Relaxed structures: Fe2O3

Biaxial strain was applied to Fe2O3 in the (010) plane. Positive strain is tensile. The atoms and the rest of the lattice relaxed, so that the only stress is the imposed one.

Fe2O3 (Cmcm), -2.4% biaxial strain in the (010) plane, spin-polarized, relaxed in r2SCAN (VASP):
{"group": "Cmcm", "cell": {"a": 2.765, "b": 9.537, "c": 7.034}, "sites": [["Fe", "4a", 0, 0, 0], ["Fe", "4c", 0, 0.2489, 0.75], ["O", "4c", 0, 0.0976, 0.25], ["O", "8f", 0, 0.3581, 0.0739]]}

Fe2O3 (Cmcm), -2.4% biaxial strain in the (010) plane, spin-polarized, relaxed in PBEsol (VASP) (doubtful):
{"group": "Cmcm", "cell": {"a": 2.683, "b": 9.375, "c": 6.655}, "sites": [["Fe", "4a", 0, 0, 0], ["Fe", "4c", 0, 0.2475, 0.75], ["O", "4c", 0, 0.0878, 0.25], ["O", "8f", 0, 0.362, 0.0574]]}

Fe2O3 (Cmcm), -1.2% biaxial strain in the (010) plane, spin-polarized, relaxed in r2SCAN (VASP):
{"group": "Cmcm", "cell": {"a": 2.799, "b": 9.47, "c": 7.12}, "sites": [["Fe", "4a", 0, 0, 0], ["Fe", "4c", 0, 0.2486, 0.75], ["O", "4c", 0, 0.0995, 0.25], ["O", "8f", 0, 0.3591, 0.0749]]}

Fe2O3 (Cmcm), -1.2% biaxial strain in the (010) plane, spin-polarized, relaxed in PBEsol (VASP) (doubtful):
{"group": "Cmcm", "cell": {"a": 2.716, "b": 9.265, "c": 6.736}, "sites": [["Fe", "4a", 0, 0, 0], ["Fe", "4c", 0, 0.2466, 0.75], ["O", "4c", 0, 0.0883, 0.25], ["O", "8f", 0, 0.3623, 0.0579]]}

Fe2O3 (Cmcm), +1.2% biaxial strain in the (010) plane, spin-polarized, relaxed in r2SCAN (VASP):
{"group": "Cmcm", "cell": {"a": 2.867, "b": 9.328, "c": 7.293}, "sites": [["Fe", "4a", 0, 0, 0], ["Fe", "4c", 0, 0.2482, 0.75], ["O", "4c", 0, 0.1023, 0.25], ["O", "8f", 0, 0.361, 0.0767]]}

Fe2O3 (Cmcm), +1.2% biaxial strain in the (010) plane, spin-polarized, relaxed in PBEsol (VASP) (doubtful):
{"group": "Cmcm", "cell": {"a": 2.782, "b": 9.052, "c": 6.9}, "sites": [["Fe", "4a", 0, 0, 0], ["Fe", "4c", 0, 0.2455, 0.75], ["O", "4c", 0, 0.0893, 0.25], ["O", "8f", 0, 0.3632, 0.059]]}

Fe2O3 (Cmcm), +2.4% biaxial strain in the (010) plane, spin-polarized, relaxed in r2SCAN (VASP):
{"group": "Cmcm", "cell": {"a": 2.901, "b": 9.252, "c": 7.38}, "sites": [["Fe", "4a", 0, 0, 0], ["Fe", "4c", 0, 0.248, 0.75], ["O", "4c", 0, 0.103, 0.25], ["O", "8f", 0, 0.3618, 0.0774]]}

Fe2O3 (Cmcm), +2.4% biaxial strain in the (010) plane, spin-polarized, relaxed in PBEsol (VASP) (doubtful):
{"group": "Cmcm", "cell": {"a": 2.815, "b": 8.933, "c": 6.982}, "sites": [["Fe", "4a", 0, 0, 0], ["Fe", "4c", 0, 0.2444, 0.75], ["O", "4c", 0, 0.0902, 0.25], ["O", "8f", 0, 0.3649, 0.0604]]}

Fe2O3 (Cmcm), +2.4% biaxial strain in the (010) plane, other dimensions held, spin-polarized, relaxed in r2SCAN (VASP):
{"group": "Cmcm", "cell": {"a": 2.901, "b": 9.4, "c": 7.38}, "sites": [["Fe", "4a", 0, 0, 0], ["Fe", "4c", 0, 0.248, 0.75], ["O", "4c", 0, 0.1051, 0.25], ["O", "8f", 0, 0.3628, 0.0774]]}

Fe2O3 (Cmcm), +2.4% biaxial strain in the (010) plane, other dimensions held, spin-polarized, relaxed in PBEsol (VASP) (doubtful):
{"group": "Cmcm", "cell": {"a": 2.815, "b": 9.157, "c": 6.982}, "sites": [["Fe", "4a", 0, 0, 0], ["Fe", "4c", 0, 0.2462, 0.75], ["O", "4c", 0, 0.0904, 0.25], ["O", "8f", 0, 0.3653, 0.0594]]}
